Relaxed structures: YScSi2O7

Biaxial strain was applied to YScSi2O7 in the (001) plane. Positive strain is tensile. Indices refer to the conventional cell of the ordered crystal (C2). The atoms and the rest of the lattice relaxed, so that the only stress is the imposed one.

YScSi2O7 (C2), +1.2% biaxial strain in the (001) plane, relaxed in r2SCAN:
{"group": "C2", "cell": {"a": 6.797, "b": 8.783, "c": 4.631, "beta": 102.01}, "sites": [["O", "2b", 0, 0.0381, 0.5], ["O", "4c", 0.1174, 0.4975, 0.2808], ["O", "4c", 0.2131, 0.8436, 0.2251], ["O", "4c", 0.2464, 0.6469, 0.7912], ["Sc", "2a", 0, 0.6844, 0], ["Si", "4c", 0.2172, 0.0016, 0.4113], ["Y", "2a", 0, 0.2982, 0]]}

YScSi2O7 (C2), +1.2% biaxial strain in the (001) plane, relaxed in PBEsol:
{"group": "C2", "cell": {"a": 6.767, "b": 8.767, "c": 4.634, "beta": 101.99}, "sites": [["O", "2b", 0, 0.0375, 0.5], ["O", "4c", 0.1146, 0.4976, 0.2797], ["O", "4c", 0.2147, 0.8424, 0.2232], ["O", "4c", 0.2462, 0.6482, 0.7924], ["Sc", "2a", 0, 0.6847, 0], ["Si", "4c", 0.2189, 0.0014, 0.4105], ["Y", "2a", 0, 0.2985, 0]]}

YScSi2O7 (C2), +2.4% biaxial strain in the (001) plane, relaxed in r2SCAN:
{"group": "C2", "cell": {"a": 6.877, "b": 8.888, "c": 4.579, "beta": 102.39}, "sites": [["O", "2b", 0, 0.0368, 0.5], ["O", "4c", 0.1179, 0.4982, 0.2812], ["O", "4c", 0.2117, 0.8445, 0.2234], ["O", "4c", 0.2491, 0.6458, 0.795], ["Sc", "2a", 0, 0.6835, 0], ["Si", "4c", 0.2148, 0.0017, 0.4087], ["Y", "2a", 0, 0.2995, 0]]}

YScSi2O7 (C2), +2.4% biaxial strain in the (001) plane, relaxed in PBEsol:
{"group": "C2", "cell": {"a": 6.847, "b": 8.871, "c": 4.581, "beta": 102.37}, "sites": [["O", "2b", 0, 0.0362, 0.5], ["O", "4c", 0.1152, 0.4983, 0.2801], ["O", "4c", 0.2134, 0.8433, 0.2214], ["O", "4c", 0.2488, 0.647, 0.7962], ["Sc", "2a", 0, 0.6838, 0], ["Si", "4c", 0.2164, 0.0014, 0.4079], ["Y", "2a", 0, 0.2998, 0]]}

YScSi2O7 (C2), +3.6% biaxial strain in the (001) plane, relaxed in r2SCAN:
{"group": "C2", "cell": {"a": 6.958, "b": 8.992, "c": 4.528, "beta": 102.77}, "sites": [["O", "2b", 0, 0.0354, 0.5], ["O", "4c", 0.1185, 0.4989, 0.2816], ["O", "4c", 0.2103, 0.8453, 0.2215], ["O", "4c", 0.2481, 0.1448, 0.2014], ["Sc", "2a", 0, 0.6826, 0], ["Si", "4c", 0.2123, 0.0017, 0.4061], ["Y", "2a", 0, 0.3007, 0]]}

YScSi2O7 (C2), +3.6% biaxial strain in the (001) plane, relaxed in PBEsol:
{"group": "C2", "cell": {"a": 6.928, "b": 8.975, "c": 4.528, "beta": 102.75}, "sites": [["O", "2b", 0, 0.035, 0.5], ["O", "4c", 0.1158, 0.4989, 0.2804], ["O", "4c", 0.212, 0.8442, 0.2195], ["O", "4c", 0.2485, 0.146, 0.2001], ["Sc", "2a", 0, 0.6828, 0], ["Si", "4c", 0.2138, 0.0015, 0.4052], ["Y", "2a", 0, 0.301, 0]]}

YScSi2O7 (C2), +3.6% biaxial strain in the (001) plane, other dimensions held, relaxed in r2SCAN:
{"group": "C2", "cell": {"a": 6.958, "b": 8.992, "c": 4.69, "beta": 102.04}, "sites": [["O", "2b", 0, 0.0316, 0.5], ["O", "4c", 0.1203, 0.4994, 0.285], ["O", "4c", 0.2124, 0.8459, 0.223], ["O", "4c", 0.2481, 0.1447, 0.2049], ["Sc", "2a", 0, 0.6829, 0], ["Si", "4c", 0.214, 0.0015, 0.4085], ["Y", "2a", 0, 0.3025, 0]]}

YScSi2O7 (C2), +3.6% biaxial strain in the (001) plane, other dimensions held, relaxed in PBEsol:
{"group": "C2", "cell": {"a": 6.928, "b": 8.975, "c": 4.695, "beta": 102.03}, "sites": [["O", "2b", 0, 0.0309, 0.5], ["O", "4c", 0.1177, 0.4995, 0.2839], ["O", "4c", 0.214, 0.8448, 0.2208], ["O", "4c", 0.2483, 0.1459, 0.2034], ["Sc", "2a", 0, 0.683, 0], ["Si", "4c", 0.2156, 0.0013, 0.4076], ["Y", "2a", 0, 0.303, 0]]}
